Computed properties of MnCu2SO6 (R3)

MnCu2SO6 was built from MnCu2TeO6 (R3) by replacing Te by S.

Structure relaxed by PBEsol in the program GPAW. Also run on that structure: mBEEF (VASP). Relaxed separately: the machine-learned potential CHGNet 0.3.0.

Computing times, on virtual CPUs of a shared AMD EPYC server
Method | k-points | One run
PBEsol (GPAW) | 8×8×8 | 8.9 min on 8 CPUs
mBEEF (VASP) | 8×8×8 | not given
HSE06 (VASP) | 5×5×5 | not given
CHGNet 0.3.0 | n/a | 1.4 s on 1 CPU
One run is the wall time to compute the 10-atom cell from scratch, at fixed geometry with those k-points, plus any analysis of its bands, orbitals and charges, which differs between methods.

PBEsol often misses the gap of magnetic compounds like this one. mBEEF is a meta-GGA that was fitted to molecules, solids and adsorption together. The spins were started parallel, and another order may lie lower.

The crystal is trigonal (R3). Its primitive cell in extended XYZ format, in Å:
10
Lattice="-2.485 -1.4347 -4.4379 0 2.8694 -4.4379 2.485 -1.4347 -4.4379" pbc="T T T"
O 0.713 1.17 -5.252
O -1.37 0.032 -5.252
O 0.657 -1.203 -5.252
O -0.804 1.726 -7.706
O -1.092 -1.559 -7.706
O 1.896 -0.166 -7.706
Mn 0 0 -10.575
Cu 0 0 -0.041
Cu 0 0 -6.955
S 0 0 -4.144

Property | Method and value
Spin moment per atom (μB) | mBEEF gives 0.69
Volume per atom (Å³) | CHGNet 0.3.0 gives 9.90

PBEsol+DMFT in the program w2dynamics has no result, as it moved more charge than its fixed density allows.

At 0 K, CHGNet 0.3.0 finds it unstable, with imaginary vibration at the zone centre (down to 40i cm⁻¹).